Computed properties of TaIr2Ga (I4/mmm)

TaIr2Ga was derived from TiIr2Ga (I4/mmm) by replacing Ti by Ta.

The geometry is from r2SCAN (500 eV cutoff) under symmetry constraints. Values from the hybrid HSE06 follow a separate relaxation.

Computing times, on virtual CPUs of a shared AMD EPYC server
Method | k-points | One run
r2SCAN | 13×13×13 | 52 s on 1 CPU
r2SCAN+SOC | 13×13×13 | 74 s on 2 CPUs
HSE06 | 11×11×11 | 40 s on 8 CPUs
HSE12s | 11×11×11 | 51 s on 8 CPUs
One run is the wall time to compute the 4-atom cell from scratch, at fixed geometry with those k-points, plus any analysis of its bands, orbitals and charges, which differs between methods.

The plasma energy is the unscreened one, from the bands' slopes on the Fermi surface, which was sampled on a fine grid of its own, and not on the k-mesh. It is not the plasmon's energy, which is shifted by transitions between bands. Among metals that have been measured, Drude fits to optical data mostly come within 10% of such values for simple and noble metals. They are up to about 40% lower for transition metals and their compounds, and lower still for strongly correlated ones. The mean over directions is a root mean square, and can be far from the value in any one direction: here the values in the basal plane and along c differ by a factor of up to 2.2. Spin-orbit coupling can matter with Ir and Ta: in tests on metals with 5d elements, it lowered the plasma energy by 5% typically and 17% at most. The product ρλ of resistivity and mean free path follows from the Fermi surface alone, which was sampled on a fine grid of its own, and not on the k-mesh. It assumes one mean free path λ for all electrons, and gives neither ρ nor λ by itself. The smaller it is, the less resistivity a thin film's or wire's surfaces add. As a guide to real films it is rough: among metals that have been measured, fits to resistivity against thickness match it for some, and are larger for most, at times tenfold. The mean over directions is a harmonic one, and can be far from the value in any one direction: here the values in the basal plane and along c differ by a factor of up to 4.0. Spin-orbit coupling can matter with Ir and Ta: in tests on W and Pt, it raised ρλ by 10 to 25%. HSE06 tends to make a metal's bands too wide and its moments too large, so a GGA is often nearer to measurement.

The crystal is tetragonal (I4/mmm). Its primitive cell in extended XYZ format, in Å:
4
Lattice="-2.0105 2.0105 3.7066 2.0105 -2.0105 3.7066 2.0105 2.0105 -3.7066" pbc="T T T"
Ta 0 0 0
Ga 0 0 3.707
Ir 0 2.01 1.853
Ir 2.01 0 1.853

Method | Formation energy (eV/atom) | Volume per atom (Å³) | Drude plasma energy (mean over directions), in eV | Resistivity times mean free path, ρλ (mean over directions), in 10⁻¹⁶ Ω m²
r2SCAN | −0.653 | 14.98 | 3.25 | 35.1
HSE06 | −0.794 | 14.90 | n/a | n/a

It has no band gap in r2SCAN, and the states at the Fermi level are mainly Ir d and Ta d. It has none in HSE06 or HSE12s either.

At 0 K, r2SCAN finds no imaginary vibration at the zone centre.